Relaxed structures: GeC

A second layer was laid on a sheet of GeC, in different stackings. The atoms and the in-plane lattice relaxed, and the threefold axis kept the layers from sliding.

A sheet of GeC, relaxed in rev-vdW-DF2 (VASP):
2
Lattice="3.2307 0 0 -1.6154 2.7979 0 0 0 13" pbc="T T F"
C 0 0 6.5
Ge 1.615 0.933 6.5

A sheet of GeC, two layers, parallel, C over C, relaxed in rev-vdW-DF2 (VASP):
4
Lattice="3.2305 0 0 -1.6152 2.7977 0 0 0 16.4" pbc="T T F"
C 0 0 6.118
Ge 1.615 0.933 6.126
C 0 0 10.282
Ge 1.615 0.933 10.274

A sheet of GeC, two layers, parallel, C over a hollow, relaxed in rev-vdW-DF2 (VASP):
4
Lattice="3.2321 0 0 -1.6161 2.7991 0 0 0 16.4" pbc="T T F"
C 0 0 6.428
Ge 1.616 0.933 6.433
Ge 0 0 9.966
C 0 1.866 9.973

A sheet of GeC, two layers, turned 180°, C over C, relaxed in rev-vdW-DF2 (VASP):
4
Lattice="3.2306 0 0 -1.6153 2.7978 0 0 0 16.4" pbc="T T F"
C 0 0 6.16
Ge 1.615 0.933 6.166
C 0 0 10.24
Ge 0 1.865 10.234

A sheet of GeC, two layers, turned 180°, C over Ge, relaxed in rev-vdW-DF2 (VASP):
4
Lattice="3.2324 0 0 -1.6162 2.7993 0 0 0 16.4" pbc="T T F"
C 0 0 6.424
Ge 1.616 0.933 6.431
Ge 0 0 9.969
C 1.616 0.933 9.976
